Relaxed structures: GaAlAs2

The outermost plane of As on both faces of a (11-20) film of GaAlAs2 was replaced by P or Sb. The film has 16 atoms in its cell. They relaxed, at the in-plane lattice that an earlier step gave it.

A (11-20) film of GaAlAs2, about 8 Å thick ({110} on the underlying cubic axes), relaxed in PBEsol (VASP):
16
Lattice="6.9637 -0.0005 0 -2.3234 6.5688 0 0 0 19.0175" pbc="T T F"
As 5.811 0.812 6.24
As 1.191 4.09 6.268
Al -0.917 3.112 7.031
Ga 1.389 6.406 6.991
Al 6.82 0.1 8.369
Ga 2.196 3.369 8.402
As 2.194 0.901 8.553
As 4.521 4.2 8.575
As 5.682 0.916 10.443
As 1.033 4.185 10.464
Ga 3.357 0.084 10.616
Al 5.658 3.384 10.648
Ga 2.551 3.122 12.026
Al -2.079 6.396 11.986
As 2.353 0.806 12.749
As 4.65 4.096 12.778

A (11-20) film of GaAlAs2, about 8 Å thick ({110} on the underlying cubic axes), with P for the outermost As, relaxed in PBEsol (VASP):
16
Lattice="6.9637 -0.0005 0 -2.3234 6.5688 0 0 0 19.5579" pbc="T T F"
P 5.779 0.83 6.664
P 1.159 4.117 6.693
Al -0.882 3.085 7.329
Ga 1.421 6.385 7.295
Al 6.816 0.098 8.646
Ga 2.195 3.373 8.675
As 2.192 0.904 8.803
As 4.524 4.196 8.822
As 5.686 0.912 10.736
As 1.03 4.188 10.754
Ga 3.357 0.089 10.883
Al 5.654 3.382 10.912
Al -2.043 6.37 12.229
Ga 2.583 3.1 12.263
P 2.321 0.833 12.865
P 4.618 4.115 12.894

A (11-20) film of GaAlAs2, about 8 Å thick ({110} on the underlying cubic axes), with Sb for the outermost As, relaxed in PBEsol (VASP):
16
Lattice="6.9637 -0.0005 0 -2.3234 6.5688 0 0 0 19.5579" pbc="T T F"
Sb 5.854 0.783 6.222
Sb 1.241 4.053 6.27
Ga 1.323 6.454 7.211
Al -0.988 3.16 7.266
Al 6.84 0.09 8.615
Ga 2.209 3.354 8.651
As 2.204 0.893 8.867
As 4.521 4.202 8.902
As 5.683 0.917 10.656
As 1.043 4.177 10.691
Ga 3.371 0.07 10.907
Al 5.679 3.375 10.943
Ga 2.485 3.17 12.347
Al -2.15 6.444 12.292
Sb 2.402 0.769 13.287
Sb 4.692 4.068 13.335
